Relaxed structures: InGa2B2P5

In InGa2B2P5 at 1.5 GPa, every In atom was replaced by Al or Sb. Each began in the structure of InGa2B2P5, and the atoms and the lattice relaxed at 1.5 GPa within its symmetry.

InGa2B2P5 (R3m), at 1.5 GPa, relaxed in r2SCAN+D4+SOC:
{"group": "R3m", "cell": {"a": 3.623, "c": 45.601}, "sites": [["B", "3a", 0, 0, 0.0034], ["B", "3a", 0, 0, 0.7964], ["Ga", "3a", 0, 0, 0.1939], ["Ga", "3a", 0, 0, 0.4007], ["In", "3a", 0, 0, 0.6013], ["P", "3a", 0, 0, 0.1429], ["P", "3a", 0, 0, 0.3498], ["P", "3a", 0, 0, 0.5469], ["P", "3a", 0, 0, 0.7537], ["P", "3a", 0, 0, 0.9609]]}

AlGa2B2P5 (R3m), at 1.5 GPa, relaxed in r2SCAN:
{"group": "R3m", "cell": {"a": 3.582, "c": 44.802}, "sites": [["Al", "3a", 0, 0, 0.3975], ["B", "3a", 0, 0, 0.2026], ["B", "3a", 0, 0, 0.999], ["Ga", "3a", 0, 0, 0.6002], ["Ga", "3a", 0, 0, 0.8037], ["P", "3a", 0, 0, 0.043], ["P", "3a", 0, 0, 0.2463], ["P", "3a", 0, 0, 0.4496], ["P", "3a", 0, 0, 0.6522], ["P", "3a", 0, 0, 0.8558]]}

AlGa2B2P5 (R3m), at 1.5 GPa, relaxed in PBEsol:
{"group": "R3m", "cell": {"a": 3.56, "c": 44.768}, "sites": [["Al", "3a", 0, 0, 0.3976], ["B", "3a", 0, 0, 0.2026], ["B", "3a", 0, 0, 0.9988], ["Ga", "3a", 0, 0, 0.6003], ["Ga", "3a", 0, 0, 0.8041], ["P", "3a", 0, 0, 0.0426], ["P", "3a", 0, 0, 0.2461], ["P", "3a", 0, 0, 0.4497], ["P", "3a", 0, 0, 0.6523], ["P", "3a", 0, 0, 0.8561]]}

SbGa2B2P5 (R3m), at 1.5 GPa, relaxed in r2SCAN:
{"group": "R3m", "cell": {"a": 3.475, "c": 50.997}, "sites": [["B", "3a", 0, 0, 0.01], ["B", "3a", 0, 0, 0.792], ["Ga", "3a", 0, 0, 0.1835], ["Ga", "3a", 0, 0, 0.4008], ["P", "3a", 0, 0, 0.1374], ["P", "3a", 0, 0, 0.355], ["P", "3a", 0, 0, 0.5395], ["P", "3a", 0, 0, 0.7535], ["P", "3a", 0, 0, 0.9712], ["Sb", "3a", 0, 0, 0.6071]]}

SbGa2B2P5 (R3m), at 1.5 GPa, relaxed in PBEsol:
{"group": "R3m", "cell": {"a": 3.407, "c": 50.981}, "sites": [["B", "3a", 0, 0, 0.0097], ["B", "3a", 0, 0, 0.7927], ["Ga", "3a", 0, 0, 0.184], ["Ga", "3a", 0, 0, 0.4], ["P", "3a", 0, 0, 0.138], ["P", "3a", 0, 0, 0.3545], ["P", "3a", 0, 0, 0.5413], ["P", "3a", 0, 0, 0.7544], ["P", "3a", 0, 0, 0.971], ["Sb", "3a", 0, 0, 0.6044]]}

SbGa2B2P5 (R3m), at 1.5 GPa, relaxed in r2SCAN+D4+SOC:
{"group": "R3m", "cell": {"a": 3.459, "c": 50.717}, "sites": [["B", "3a", 0, 0, 0.0099], ["B", "3a", 0, 0, 0.7922], ["Ga", "3a", 0, 0, 0.1838], ["Ga", "3a", 0, 0, 0.4007], ["P", "3a", 0, 0, 0.1376], ["P", "3a", 0, 0, 0.3548], ["P", "3a", 0, 0, 0.54], ["P", "3a", 0, 0, 0.7536], ["P", "3a", 0, 0, 0.971], ["Sb", "3a", 0, 0, 0.6066]]}
